Crystal record: InGa2SbN4 (R3m)

This crystal was modelled from InGa2AlAs4 (R3m; itself made from GaAs by substitution) by replacing As by N, then replacing Al by Sb.

How was it computed?
The geometry is from r2SCAN (our DFT code, 500 eV cutoff) under symmetry constraints. Values from the hybrid HSE06 (our DFT code) follow a separate relaxation.

Computing times, on virtual CPUs of a shared AMD EPYC server
Method | k-points | One run
r2SCAN (our DFT code) | 12×12×12 | 2.7 min on 1 CPU
MGGAC (VASP) | 12×12×12 | not given
LAK (VASP) | 12×12×12 | not given
HSE06 (our DFT code) | 11×11×11 | 62 s on 16 CPUs
One run is the wall time to compute the 8-atom cell from scratch, at fixed geometry with those k-points, plus any analysis of its bands, orbitals and charges, which differs between methods.

A machine-learned potential finds that this structure, once disturbed, distorts and gains at least 61 meV per atom. HSE06 tends to make a metal's bands too wide and its moments too large, so a GGA is often nearer to measurement. The density of states is a broadened average over interpolated bands, and can be 20% or more from the value at the Fermi level itself.

Where are the atoms?
The crystal is trigonal (R3m). Its primitive cell in POSCAR format:
InGa2SbN4
1.0
1.6491 2.8563 0
-1.6491 2.8563 0
0 -1.9042 11.7809
Sb Ga N In
1 2 4 1
Direct
0.4989 0.4989 0.4967
0.2543 0.2543 0.7629
0.7452 0.7452 0.2357
0.9368 0.9368 0.8105
0.1986 0.1986 0.5957
0.4267 0.4267 0.2802
0.6898 0.6898 0.0694
0.9997 0.9997 0.999

What does the calculation predict?
Formation energy (eV/atom): r2SCAN gives 0.034, HSE06 gives 0.175
Volume per atom (Å³): r2SCAN gives 13.87, HSE06 gives 13.79
Density of states at E_F (states/eV per atom): r2SCAN gives 0.37, HSE06 gives 0.20
Highest phonon at Γ (cm⁻¹): r2SCAN gives 655, HSE06 gives 669

It has no band gap in r2SCAN, and the states at the Fermi level are mainly N p. It has none in HSE06 either. In VASP, PBEsol gives a formation energy of 0.004 eV/atom (while in our DFT code it gives 0.046 eV/atom). Local-orbital LDA in the program CP2K disagrees on the formation energy, giving −0.129 eV/atom.

What is known of its stability?
At 0 K, r2SCAN finds it unstable, with imaginary vibration at the zone centre (down to 36i cm⁻¹). In r2SCAN it is unstable against its elements.